Relaxed structures: KH2NiPO5

Films of KH2NiPO5 with (100) faces were cut to different thicknesses. Each has the bulk's composition, and bare surfaces. The in-plane lattice was held at the bulk's, and all atoms relaxed.

KH2NiPO5 (Pmn21), spin-polarized, relaxed in PBEsol:
{"group": "Pmn2_1", "cell": {"a": 5.519, "b": 8.209, "c": 4.67}, "sites": [["H", "4b", 0.1429, 0.3153, 0.5494], ["K", "2a", 0, 0.0492, 0.995], ["Ni", "2a", 0, 0.4838, 0.1287], ["O", "2a", 0, 0.2957, 0.4239], ["O", "2a", 0, 0.6807, 0.8763], ["O", "2a", 0, 0.8919, 0.4894], ["O", "4b", 0.2249, 0.6236, 0.4036], ["P", "2a", 0, 0.7096, 0.5517]]}

KH2NiPO5 (Pmn21), spin-polarized, relaxed in r2SCAN:
{"group": "Pmn2_1", "cell": {"a": 5.537, "b": 8.203, "c": 4.712}, "sites": [["H", "4b", 0.1405, 0.3095, 0.5449], ["K", "2a", 0, 0.0469, 0.9932], ["Ni", "2a", 0, 0.4843, 0.1287], ["O", "2a", 0, 0.2921, 0.4229], ["O", "2a", 0, 0.6814, 0.8742], ["O", "2a", 0, 0.8911, 0.49], ["O", "4b", 0.2225, 0.6236, 0.4093], ["P", "2a", 0, 0.7099, 0.5537]]}

The (100) surface of KH2NiPO5 (Pmn21), 5.5 Å film, spin-polarized, relaxed in HSE06:
20
Lattice="8.2892 0 0 0 4.735 0 0 0 18.2416" pbc="T T F"
H 4.902 2.351 6.761
O 3.029 2.724 6.773
O 5.611 2.797 7.262
K 8.088 4.68 7.527
Ni 3.994 4.065 7.941
O 2.501 0.571 8.034
P 2.291 2.084 7.961
H 5.771 2.239 8.043
O 0.817 2.378 8.039
O 5.244 0.397 9.032
O 3.046 2.765 9.21
O 7.473 0.011 10.203
O 5.788 2.938 10.208
H 2.519 4.606 10.199
Ni 4.295 1.697 10.301
P 5.998 4.451 10.28
K 0.201 2.312 10.715
O 2.678 0.429 10.98
O 5.26 0.357 11.469
H 3.387 4.719 11.48

The (100) surface of KH2NiPO5 (Pmn21), 5.5 Å film, spin-polarized, relaxed in PBEsol:
20
Lattice="8.2086 0 0 0 4.67 0 0 0 18.2416" pbc="T T F"
O 3.07 2.619 6.76
H 4.833 2.297 6.88
O 5.579 2.778 7.339
K 7.914 4.645 7.54
Ni 3.969 4.013 7.949
P 2.272 2.032 7.951
O 0.797 2.374 8
O 2.419 0.497 8.08
H 5.72 2.302 8.2
O 5.182 0.395 9.029
O 3.027 2.73 9.213
H 2.489 4.637 10.042
O 7.411 0.039 10.242
O 5.789 2.832 10.162
Ni 4.239 1.678 10.293
P 5.937 4.367 10.291
K 0.295 2.31 10.702
O 2.629 0.443 10.903
H 3.376 4.632 11.362
O 5.139 0.284 11.481

The (100) surface of KH2NiPO5 (Pmn21), 5.5 Å film, spin-polarized, relaxed in r2SCAN:
20
Lattice="8.1998 0 0 0 4.7134 0 0 0 18.2416" pbc="T T F"
O 3.012 2.671 6.773
H 4.919 2.285 6.851
O 5.596 2.806 7.323
K 7.93 4.679 7.522
Ni 3.95 4.038 7.94
P 2.248 2.06 7.963
O 0.777 2.38 8.032
O 2.429 0.536 8.066
H 5.772 2.328 8.157
O 5.191 0.391 9.028
O 3.009 2.747 9.214
H 2.428 4.685 10.084
O 7.423 0.024 10.21
O 5.771 2.893 10.176
Ni 4.25 1.682 10.302
P 5.951 4.417 10.278
K 0.27 2.322 10.719
O 2.604 0.45 10.919
H 3.281 4.641 11.391
O 5.188 0.314 11.468

The (100) surface of KH2NiPO5 (Pmn21), 8.3 Å film, spin-polarized, relaxed in HSE06:
30
Lattice="8.2892 0 0 0 4.735 0 0 0 21.001" pbc="T T F"
O 3.334 2.759 6.62
H 5.106 2.376 6.905
K 8.21 4.698 7.413
O 5.789 2.753 7.501
O 2.669 0.579 7.749
P 2.471 2.096 7.709
O 0.989 2.387 7.668
Ni 4.152 4.085 7.943
H 5.789 2.179 8.288
O 3.088 2.752 9.031
O 5.199 0.428 9.269
H 2.499 4.524 9.728
O 7.399 0.044 10.5
O 2.417 0.372 10.5
Ni 4.042 1.746 10.5
K 0.4 2.365 10.5
O 5.661 2.982 10.5
P 5.922 4.482 10.5
H 2.499 4.524 11.273
O 5.199 0.428 11.732
O 3.088 2.752 11.97
H 5.789 2.179 12.713
Ni 4.152 4.085 13.058
O 2.669 0.579 13.252
P 2.471 2.096 13.292
O 0.989 2.387 13.333
O 5.789 2.753 13.5
K 8.21 4.698 13.588
H 5.106 2.376 14.096
O 3.334 2.759 14.381

The (100) surface of KH2NiPO5 (Pmn21), 8.3 Å film, spin-polarized, relaxed in PBEsol:
30
Lattice="8.2086 0 0 0 4.67 0 0 0 21.001" pbc="T T F"
O 3.341 2.694 6.633
H 4.997 2.343 6.953
K 8.039 4.652 7.481
O 5.723 2.689 7.561
P 2.442 2.055 7.725
O 0.958 2.375 7.673
O 2.608 0.524 7.789
Ni 4.137 4.029 7.969
H 5.684 2.088 8.354
O 3.057 2.732 9.062
O 5.166 0.468 9.256
H 2.543 4.468 9.71
O 7.379 0.079 10.5
O 2.433 0.387 10.5
Ni 4.02 1.74 10.5
K 0.465 2.369 10.5
O 5.637 2.935 10.5
P 5.894 4.446 10.5
H 2.543 4.468 11.291
O 5.166 0.468 11.745
O 3.057 2.732 11.939
H 5.684 2.088 12.647
Ni 4.137 4.029 13.032
O 2.608 0.524 13.212
P 2.442 2.055 13.276
O 0.958 2.375 13.328
O 5.723 2.689 13.44
K 8.039 4.652 13.52
H 4.997 2.343 14.048
O 3.341 2.694 14.368

The (100) surface of KH2NiPO5 (Pmn21), 8.3 Å film, spin-polarized, relaxed in r2SCAN:
30
Lattice="8.1998 0 0 0 4.7134 0 0 0 21.001" pbc="T T F"
O 3.295 2.736 6.629
H 5.077 2.337 6.946
K 8.035 4.699 7.508
O 5.745 2.732 7.55
P 2.426 2.082 7.722
O 0.946 2.391 7.695
O 2.61 0.56 7.769
Ni 4.112 4.064 7.945
H 5.73 2.167 8.348
O 3.056 2.742 9.047
O 5.161 0.432 9.264
H 2.48 4.504 9.725
O 7.363 0.064 10.5
O 2.394 0.375 10.5
Ni 4.011 1.737 10.5
K 0.448 2.387 10.5
O 5.639 2.958 10.5
P 5.887 4.465 10.5
H 2.48 4.504 11.276
O 5.161 0.432 11.737
O 3.056 2.742 11.954
H 5.73 2.167 12.653
Ni 4.112 4.064 13.056
O 2.61 0.56 13.232
P 2.426 2.082 13.279
O 0.946 2.391 13.306
O 5.745 2.732 13.451
K 8.035 4.699 13.493
H 5.077 2.337 14.055
O 3.295 2.736 14.372

The (100) surface of KH2NiPO5 (Pmn21), 11.0 Å film, spin-polarized, relaxed in HSE06:
40
Lattice="8.2892 0 0 0 4.735 0 0 0 23.7604" pbc="T T F"
O 3.006 2.672 6.701
H 4.813 2.363 6.884
O 5.5 2.794 7.433
K 7.896 4.671 7.438
P 2.164 2.052 7.828
O 0.687 2.362 7.793
O 2.324 0.525 7.921
Ni 3.845 4.049 7.976
H 5.566 2.251 8.239
O 2.818 2.714 9.122
O 4.959 0.454 9.181
H 2.212 0.045 9.774
O 7.244 0.05 10.257
O 5.498 2.999 10.324
P 5.764 4.497 10.353
Ni 3.904 1.762 10.536
K 0.18 2.387 10.507
O 2.286 0.382 10.685
H 2.544 4.364 11.249
O 5.143 0.442 11.629
O 3.146 2.809 12.131
H 5.745 1.996 12.512
O 6.004 2.75 13.075
Ni 4.385 4.129 13.224
K 8.11 0.02 13.253
O 2.792 0.632 13.436
P 2.526 2.13 13.407
O 1.046 2.417 13.503
H 6.077 2.412 13.986
O 5.472 0.347 14.639
O 3.33 2.822 14.579
H 2.723 4.618 15.522
Ni 4.445 1.681 15.784
O 5.965 2.892 15.839
P 6.125 4.419 15.932
O 7.603 4.73 15.968
O 2.789 0.427 16.328
K 0.393 2.304 16.323
H 3.476 4.731 16.877
O 5.284 0.305 17.06

The (100) surface of KH2NiPO5 (Pmn21), 11.0 Å film, spin-polarized, relaxed in PBEsol:
40
Lattice="8.2086 0 0 0 4.67 0 0 0 23.7604" pbc="T T F"
O 3.035 2.599 6.714
H 4.715 2.324 6.948
O 5.454 2.719 7.507
K 7.757 4.618 7.494
P 2.161 2.009 7.847
O 0.681 2.342 7.797
O 2.29 0.467 7.977
Ni 3.854 3.99 8.016
H 5.478 2.144 8.319
O 4.939 0.482 9.197
O 2.813 2.689 9.154
H 2.244 0.079 9.731
O 7.23 0.081 10.3
O 5.485 2.944 10.363
P 5.742 4.453 10.39
Ni 3.884 1.743 10.54
K 0.259 2.388 10.532
O 2.297 0.397 10.676
H 2.566 4.289 11.241
O 5.109 0.477 11.672
O 3.1 2.812 12.088
H 5.642 1.954 12.519
O 5.912 2.732 13.084
K 7.95 0.053 13.229
Ni 4.324 4.078 13.22
O 2.724 0.609 13.398
P 2.467 2.118 13.37
O 0.979 2.416 13.461
H 5.965 2.414 14.029
O 5.395 0.354 14.606
O 3.27 2.817 14.563
H 2.731 4.479 15.441
Ni 4.355 1.655 15.745
O 5.919 2.802 15.783
P 6.048 4.344 15.913
O 7.528 0.007 15.963
O 2.755 0.384 16.253
K 0.452 2.283 16.266
H 3.494 4.659 16.813
O 5.173 0.264 17.047

The (100) surface of KH2NiPO5 (Pmn21), 11.0 Å film, spin-polarized, relaxed in r2SCAN:
40
Lattice="8.1998 0 0 0 4.7134 0 0 0 23.7604" pbc="T T F"
O 2.963 2.652 6.718
H 4.781 2.32 6.939
O 5.457 2.781 7.482
K 7.741 4.673 7.482
P 2.115 2.041 7.85
O 0.64 2.367 7.826
O 2.264 0.509 7.948
Ni 3.801 4.03 7.988
H 5.525 2.259 8.307
O 2.782 2.706 9.146
O 4.917 0.453 9.189
H 2.169 0.046 9.778
O 7.202 0.065 10.278
O 5.47 2.969 10.332
P 5.723 4.474 10.365
Ni 3.867 1.745 10.538
K 0.224 2.401 10.557
O 2.25 0.378 10.696
H 2.52 4.331 11.251
O 5.092 0.436 11.644
O 3.108 2.793 12.116
H 5.68 1.974 12.509
O 5.95 2.735 13.065
K 7.975 0.045 13.204
Ni 4.332 4.101 13.223
O 2.729 0.613 13.428
P 2.477 2.117 13.395
O 0.998 2.422 13.482
H 6.031 2.403 13.982
O 5.418 0.349 14.614
O 3.283 2.81 14.572
H 2.674 4.616 15.454
Ni 4.399 1.673 15.772
O 5.936 2.865 15.812
O 7.559 0.011 15.935
P 6.084 4.398 15.911
O 2.743 0.424 16.279
K 0.459 2.316 16.278
H 3.419 4.677 16.822
O 5.237 0.295 17.042
